Relaxed structures: BaSrPtZn

One point defect at a time was put into BaSrPtZn: Ba-on-Sr antisite; Sr-on-Pt antisite. The perfect cell has 28 atoms. Its lattice was held, and the atoms relaxed.

A neutral Ba-on-Sr antisite in BaSrPtZn (R3m), 28-atom cell, relaxed in r2SCAN:
{"group": "R3", "cell": {"a": 11.834, "c": 24.51}, "sites": [["Ba", "3a", 0, 0, 0.5407], ["Ba", "3a", 0, 0, 0.7125], ["Ba", "9b", 0.0478, 0.2401, 0.3791], ["Ba", "9b", 0.1424, 0.7136, 0.7132], ["Pt", "3a", 0, 0, 0.9592], ["Pt", "9b", 0.0477, 0.2384, 0.6256], ["Pt", "9b", 0.1435, 0.7151, 0.9591], ["Sr", "9b", 0.0466, 0.236, 0.213], ["Sr", "9b", 0.1432, 0.7127, 0.5462], ["Zn", "3a", 0, 0, 0.2931], ["Zn", "9b", 0.0471, 0.2375, 0.9587], ["Zn", "9b", 0.1418, 0.7142, 0.2922]]}

A neutral Ba-on-Sr antisite in BaSrPtZn (R3m), 28-atom cell, relaxed in PBEsol:
{"group": "R3", "cell": {"a": 11.737, "c": 23.776}, "sites": [["Ba", "3a", 0, 0, 0.1442], ["Ba", "3a", 0, 0, 0.3169], ["Ba", "9b", 0.0471, 0.8093, 0.8101], ["Ba", "9b", 0.1412, 0.4268, 0.144], ["Pt", "3a", 0, 0, 0.8979], ["Pt", "9b", 0.0484, 0.8102, 0.5645], ["Pt", "9b", 0.1427, 0.4284, 0.8982], ["Sr", "9b", 0.0464, 0.8098, 0.9785], ["Sr", "9b", 0.1438, 0.4302, 0.3116], ["Zn", "3a", 0, 0, 0.564], ["Zn", "9b", 0.0476, 0.8085, 0.2315], ["Zn", "9b", 0.1429, 0.429, 0.565]]}

A neutral Sr-on-Pt antisite in BaSrPtZn (R3m), 28-atom cell, relaxed in r2SCAN:
28
Lattice="-2.2364 -6.4558 8.1699 -6.7091 -1.2912 -8.1699 4.4727 -5.1647 -8.1699" pbc="T T T"
Zn -4.44 -7.475 -10.437
Pt -2.164 -6.432 -10.369
Zn -2.252 -3.868 -10.389
Zn 0.067 -7.68 -10.334
Ba -4.411 -5.212 -8.17
Ba -0.009 -5.065 -8.169
Ba -1.932 -8.863 -8.005
Sr -2.315 -11.634 -4.227
Sr -4.44 -7.787 -4.227
Sr -0.171 -7.595 -4.204
Sr -6.52 -3.807 -4.204
Sr 2.236 -3.803 -4.228
Sr -2.252 -3.868 -4.126
Zn -0.269 -10.415 -2.267
Zn -6.519 -6.625 -2.267
Pt -6.753 -9.118 -2.199
Pt -2.311 -8.966 -2.199
Zn -2.347 -6.409 -2.164
Zn -0.004 -2.679 -2.164
Pt -0.061 -5.228 -2.149
Pt -4.526 -5.085 -2.148
Pt -2.17 -1.291 -2.148
Sr 2.221 -9.032 -1.747
Ba -4.574 -7.782 0
Ba -2.252 -3.868 0.013
Ba -0.323 -7.549 0.164
Ba -0.029 -0.356 0.164
Sr -2.301 -6.658 3.967

A neutral Sr-on-Pt antisite in BaSrPtZn (R3m), 28-atom cell, relaxed in PBEsol:
28
Lattice="-2.218 -6.4028 7.9253 -6.654 -1.2806 -7.9253 4.436 -5.1222 -7.9253" pbc="T T T"
Zn -4.411 -7.433 -10.131
Zn -2.234 -3.836 -10.054
Zn 0.078 -7.603 -10.031
Pt -2.15 -6.382 -10.044
Ba -4.385 -5.169 -7.911
Ba -0.003 -5.033 -7.911
Ba -1.907 -8.773 -7.77
Sr -2.308 -11.529 -4.119
Sr -4.407 -7.737 -4.119
Sr -0.171 -7.548 -4.085
Sr -6.48 -3.766 -4.084
Sr 2.23 -3.769 -4.117
Sr -2.234 -3.836 -4.032
Zn -0.248 -10.327 -2.208
Zn -6.476 -6.554 -2.207
Pt -6.698 -9.038 -2.119
Pt -2.289 -8.894 -2.12
Zn -2.345 -6.354 -2.106
Pt -0.071 -5.201 -2.084
Pt -4.496 -5.026 -2.084
Zn 0.002 -2.674 -2.105
Pt -2.133 -1.281 -2.085
Sr 2.202 -8.959 -1.658
Ba -4.531 -7.709 0.014
Ba -2.234 -3.836 0.024
Ba -0.339 -7.488 0.155
Ba -0.018 -0.37 0.155
Sr -2.268 -6.597 3.84
